Relaxed structures: Y2IrNi

One point defect at a time was put into Y2IrNi: Ir-on-Ni antisite; Ir-on-Y antisite. The perfect cell has 32 atoms. Its lattice was held, and the atoms relaxed.

Y2IrNi (P4/mmm), relaxed in r2SCAN:
{"group": "P4/mmm", "cell": {"a": 4.793, "c": 3.414}, "sites": [["Ir", "1c", 0.5, 0.5, 0], ["Ni", "1a", 0, 0, 0], ["Y", "2e", 0, 0.5, 0.5]]}

Y2IrNi (P4/mmm), relaxed in PBEsol:
{"group": "P4/mmm", "cell": {"a": 4.746, "c": 3.383}, "sites": [["Ir", "1c", 0.5, 0.5, 0], ["Ni", "1a", 0, 0, 0], ["Y", "2e", 0, 0.5, 0.5]]}

A neutral Ir-on-Ni antisite in Y2IrNi (P4/mmm), 32-atom cell, relaxed in r2SCAN:
{"group": "I4/mmm", "cell": {"a": 9.586, "c": 13.654}, "sites": [["Ir", "2a", 0, 0, 0], ["Ir", "8f", 0.25, 0.25, 0.25], ["Ir", "8h", 0.249, 0.249, 0.5], ["Ni", "2b", 0, 0, 0.5], ["Ni", "4c", 0, 0.5, 0], ["Ni", "4d", 0, 0.5, 0.25], ["Ni", "4e", 0, 0, 0.2496], ["Y", "16n", 0, 0.2495, 0.3752], ["Y", "16n", 0, 0.2503, 0.125]]}

A neutral Ir-on-Ni antisite in Y2IrNi (P4/mmm), 32-atom cell, relaxed in PBEsol:
{"group": "I4/mmm", "cell": {"a": 9.492, "c": 13.531}, "sites": [["Ir", "2a", 0, 0, 0], ["Ir", "8f", 0.25, 0.25, 0.25], ["Ir", "8h", 0.2493, 0.2493, 0.5], ["Ni", "2b", 0, 0, 0.5], ["Ni", "4c", 0, 0.5, 0], ["Ni", "4d", 0, 0.5, 0.25], ["Ni", "4e", 0, 0, 0.2493], ["Y", "16n", 0, 0.2494, 0.3752], ["Y", "16n", 0, 0.2505, 0.1251]]}

A neutral Ir-on-Y antisite in Y2IrNi (P4/mmm), 32-atom cell, relaxed in r2SCAN:
{"group": "Immm", "cell": {"a": 9.586, "b": 9.586, "c": 13.654}, "sites": [["Ir", "2d", 0, 0.5, 0], ["Ir", "8l", 0, 0.2507, 0.375], ["Ir", "8l", 0, 0.2572, 0.1221], ["Ni", "8m", 0.2199, 0.5, 0.1102], ["Ni", "8m", 0.2458, 0, 0.1229], ["Y", "2a", 0, 0, 0], ["Y", "2b", 0, 0.5, 0.5], ["Y", "2c", 0, 0, 0.5], ["Y", "4i", 0, 0, 0.2522], ["Y", "4j", 0, 0.5, 0.2453], ["Y", "8k", 0.25, 0.25, 0.25], ["Y", "8n", 0.2445, 0.2559, 0]]}

A neutral Ir-on-Y antisite in Y2IrNi (P4/mmm), 32-atom cell, relaxed in PBEsol:
{"group": "Immm", "cell": {"a": 9.492, "b": 9.492, "c": 13.531}, "sites": [["Ir", "2d", 0, 0.5, 0], ["Ir", "8l", 0, 0.2504, 0.375], ["Ir", "8l", 0, 0.2575, 0.1222], ["Ni", "8m", 0.2231, 0.5, 0.1124], ["Ni", "8m", 0.2459, 0, 0.1231], ["Y", "2a", 0, 0, 0], ["Y", "2b", 0, 0.5, 0.5], ["Y", "2c", 0, 0, 0.5], ["Y", "4i", 0, 0, 0.2519], ["Y", "4j", 0, 0.5, 0.2457], ["Y", "8k", 0.25, 0.25, 0.25], ["Y", "8n", 0.2446, 0.2562, 0]]}
